Crystal record: Zn5Si (P-62m)

This crystal was built from Cu5Si (P-62m) by replacing Cu by Zn.

The DFT code relaxed the cell in PBEsol, with the DFT code's soft PAW datasets, plane waves to 420 eV, Gaussian smearing of 0.1 eV. A copy was also relaxed with the machine-learned potential PET-OMat-S.

Computing times, on virtual CPUs of a shared AMD EPYC server
Method | k-points | One run
PBEsol | 9×9×9 | 25 s on 1 CPU
r2SCAN | 9×9×9 | 38 s on 1 CPU
HSE06 | 7×7×7 | 48 s on 4 CPUs
HISS+SOC | 7×7×7 | 2 min on 12 CPUs
PET-OMat-S | n/a | under 1 s on 1 CPU
One run is the wall time to compute the 6-atom cell from scratch, at fixed geometry with those k-points, plus any analysis of its bands, orbitals and charges, which differs between methods.

A machine-learned potential finds that this structure, once disturbed, distorts and gains at least 38 meV per atom. PBEsol: This metal's shear constants change too much with the k-mesh or smearing to give. The plasma energy is the unscreened one, from the bands' slopes on the Fermi surface, which was sampled on a fine grid of its own, and not on the k-mesh. It is not the plasmon's energy, which is shifted by transitions between bands. Among metals that have been measured, Drude fits to optical data mostly come within 10% of such values for simple and noble metals. They are up to about 40% lower for transition metals and their compounds, and lower still for strongly correlated ones. The mean over directions is a root mean square. The product ρλ of resistivity and mean free path follows from the Fermi surface alone, which was sampled on a fine grid of its own, and not on the k-mesh. It assumes one mean free path λ for all electrons, and gives neither ρ nor λ by itself. The smaller it is, the less resistivity a thin film's or wire's surfaces add. As a guide to real films it is rough: among metals that have been measured, fits to resistivity against thickness match it for some, and are larger for most, at times tenfold. The mean over directions is a harmonic one.

Property | Method and value
Formation energy (eV/atom) | PBEsol gives 0.140, PET-OMat-S gives 0.136
Volume per atom (Å³) | PBEsol gives 14.59, PET-OMat-S gives 15.59
Drude plasma energy (mean over directions), in eV | PBEsol gives 8.69
Resistivity times mean free path, ρλ (mean over directions), in 10⁻¹⁶ Ω m² | PBEsol gives 7.91

It has no band gap in PBEsol, and the states at the Fermi level are mainly Zn p and Zn s. It has none in HSE06 or HISS+SOC either.

At 0 K, PET-OMat-S finds almost no stiffness against one strain. In PBEsol it is unstable against its elements.

Hexagonal, P-62m (No. 189), with a = 4.578 Å, c = 4.825 Å
Si 1a (0, 0, 0)
Zn 2c (1/3, 2/3, 0), 3g (0, 0.3334, 1/2)